Relaxed structures: PbNb2O6

In PbNb2O6, every Pb atom was replaced by Ca, Ge or Sn. Each began in the structure of PbNb2O6, and the atoms and the lattice relaxed within its symmetry.

CaNb2O6 (R3), held on the lattice of PbNb2O6, relaxed in PBEsol (VASP):
{"group": "R3", "cell": {"a": 10.469, "c": 11.489}, "sites": [["Ca", "3a", 0, 0, 0.3636], ["Ca", "3a", 0, 0, 0.6964], ["Ca", "3a", 0, 0, 0.9917], ["Nb", "9b", 0.0043, 0.3538, 0.1908], ["Nb", "9b", 0.0194, 0.6819, 0.4922], ["O", "9b", 0.0006, 0.2761, 0.6775], ["O", "9b", 0.0042, 0.7256, 0.672], ["O", "9b", 0.0376, 0.5186, 0.8084], ["O", "9b", 0.0967, 0.9025, 0.4816], ["O", "9b", 0.1838, 0.3678, 0.8763], ["O", "9b", 0.1874, 0.0933, 0.8639]]}
